Relaxed structures: LaOH

One point defect at a time was put into LaOH: H vacancy; La vacancy; Li interstitial. The perfect cell has 24 atoms. Its lattice was held, and the atoms relaxed.

LaOH (R-3m), relaxed in r2SCAN:
{"group": "R-3m", "cell": {"a": 4.04, "c": 20.034}, "sites": [["H", "6c", 0, 0, 0.3704], ["La", "6c", 0, 0, 0.2427], ["O", "6c", 0, 0, 0.1207]]}

LaOH (R-3m), relaxed in r2SCAN+D3(BJ):
{"group": "R-3m", "cell": {"a": 4.028, "c": 19.936}, "sites": [["H", "6c", 0, 0, 0.3703], ["La", "6c", 0, 0, 0.243], ["O", "6c", 0, 0, 0.1205]]}

A neutral H vacancy in LaOH (R-3m), 24-atom cell, spin-polarized, relaxed in r2SCAN:
{"group": "R3m", "cell": {"a": 8.079, "c": 20.034}, "sites": [["H", "3a", 0, 0, 0.3706], ["H", "9b", 0.0013, 0.5006, 0.37], ["H", "9b", 0.1667, 0.3335, 0.9629], ["La", "3a", 0, 0, 0.2427], ["La", "3a", 0, 0, 0.7578], ["La", "9b", 0.1668, 0.3336, 0.0905], ["La", "9b", 0.1675, 0.3349, 0.5758], ["O", "3a", 0, 0, 0.1212], ["O", "3a", 0, 0, 0.8796], ["O", "9b", 0.1668, 0.3337, 0.4542], ["O", "9b", 0.1674, 0.3347, 0.2128]]}

A neutral H vacancy in LaOH (R-3m), 24-atom cell, spin-polarized, relaxed in PBEsol:
{"group": "R3m", "cell": {"a": 8.007, "c": 19.8}, "sites": [["H", "3a", 0, 0, 0.8708], ["H", "9b", 0, 0.5, 0.1293], ["H", "9b", 0.0012, 0.5006, 0.87], ["La", "3a", 0, 0, 0.2578], ["La", "3a", 0, 0, 0.7429], ["La", "9b", 0.1667, 0.3335, 0.5903], ["La", "9b", 0.1678, 0.3356, 0.0759], ["O", "3a", 0, 0, 0.3797], ["O", "3a", 0, 0, 0.6213], ["O", "9b", 0.1671, 0.3341, 0.954], ["O", "9b", 0.1677, 0.3355, 0.7131]]}

A neutral H vacancy in LaOH (R-3m), 24-atom cell, spin-polarized, relaxed in r2SCAN+D3(BJ):
{"group": "R3m", "cell": {"a": 8.056, "c": 19.936}, "sites": [["H", "3a", 0, 0, 0.6295], ["H", "9b", 0.0002, 0.5001, 0.3704], ["H", "9b", 0.1672, 0.3345, 0.9634], ["La", "3a", 0, 0, 0.2426], ["La", "3a", 0, 0, 0.757], ["La", "9b", 0.0002, 0.5001, 0.2431], ["La", "9b", 0.0015, 0.5007, 0.7572], ["O", "3a", 0, 0, 0.1201], ["O", "3a", 0, 0, 0.879], ["O", "9b", 0.0004, 0.5002, 0.8794], ["O", "9b", 0.0014, 0.5007, 0.1203]]}

A neutral La vacancy in LaOH (R-3m), 24-atom cell, spin-polarized, relaxed in r2SCAN:
{"group": "R3m", "cell": {"a": 8.079, "c": 20.034}, "sites": [["H", "3a", 0, 0, 0.3624], ["H", "3a", 0, 0, 0.6195], ["H", "9b", 0.0923, 0.1846, 0.9892], ["H", "9b", 0.1839, 0.092, 0.009], ["La", "3a", 0, 0, 0.2416], ["La", "9b", 0.1674, 0.3348, 0.5703], ["La", "9b", 0.1686, 0.3372, 0.0939], ["O", "3a", 0, 0, 0.1232], ["O", "3a", 0, 0, 0.8869], ["O", "9b", 0.0155, 0.5077, 0.8845], ["O", "9b", 0.0396, 0.5198, 0.1229]]}

A neutral La vacancy in LaOH (R-3m), 24-atom cell, spin-polarized, relaxed in PBEsol:
{"group": "R3m", "cell": {"a": 8.007, "c": 19.8}, "sites": [["H", "3a", 0, 0, 0.3636], ["H", "3a", 0, 0, 0.6185], ["H", "9b", 0.0908, 0.1817, 0.9886], ["H", "9b", 0.1814, 0.0907, 0.0095], ["La", "3a", 0, 0, 0.2418], ["La", "9b", 0.1671, 0.3342, 0.5707], ["La", "9b", 0.1686, 0.3372, 0.0935], ["O", "3a", 0, 0, 0.1228], ["O", "3a", 0, 0, 0.8885], ["O", "9b", 0.0147, 0.5074, 0.8843], ["O", "9b", 0.0379, 0.519, 0.1227]]}

A neutral La vacancy in LaOH (R-3m), 24-atom cell, spin-polarized, relaxed in r2SCAN+D3(BJ):
{"group": "R3m", "cell": {"a": 8.056, "c": 19.936}, "sites": [["H", "3a", 0, 0, 0.3795], ["H", "3a", 0, 0, 0.6373], ["H", "9b", 0.0918, 0.1836, 0.991], ["H", "9b", 0.1844, 0.0922, 0.0111], ["La", "3a", 0, 0, 0.7579], ["La", "9b", 0.0014, 0.5007, 0.7629], ["La", "9b", 0.0038, 0.5019, 0.2398], ["O", "3a", 0, 0, 0.1131], ["O", "3a", 0, 0, 0.8769], ["O", "9b", 0.1743, 0.3486, 0.4486], ["O", "9b", 0.1858, 0.3715, 0.2108]]}

A neutral Li interstitial in LaOH (R-3m), 24-atom cell, spin-polarized, relaxed in r2SCAN:
{"group": "R-3m", "cell": {"a": 8.079, "c": 20.034}, "sites": [["H", "6c", 0, 0, 0.3692], ["H", "18h", 0.0184, 0.5092, 0.6331], ["La", "6c", 0, 0, 0.2434], ["La", "18h", 0.01, 0.505, 0.2407], ["Li", "3a", 0, 0, 0], ["O", "6c", 0, 0, 0.1121], ["O", "18h", 0.0133, 0.5067, 0.8798]]}

A neutral Li interstitial in LaOH (R-3m), 24-atom cell, spin-polarized, relaxed in PBEsol:
{"group": "R-3m", "cell": {"a": 8.007, "c": 19.8}, "sites": [["H", "6c", 0, 0, 0.1303], ["H", "18h", 0.0207, 0.5104, 0.1329], ["La", "6c", 0, 0, 0.2568], ["La", "18h", 0.0094, 0.5047, 0.741], ["Li", "3b", 0, 0, 0.5], ["O", "6c", 0, 0, 0.3865], ["O", "18h", 0.0119, 0.506, 0.38]]}

A neutral Li interstitial in LaOH (R-3m), 24-atom cell, spin-polarized, relaxed in r2SCAN+D3(BJ):
{"group": "R-3m", "cell": {"a": 8.056, "c": 19.936}, "sites": [["H", "6c", 0, 0, 0.3692], ["H", "18h", 0.0183, 0.5091, 0.6331], ["La", "6c", 0, 0, 0.2438], ["La", "18h", 0.0101, 0.505, 0.2409], ["Li", "3a", 0, 0, 0], ["O", "6c", 0, 0, 0.1119], ["O", "18h", 0.0132, 0.5066, 0.8801]]}
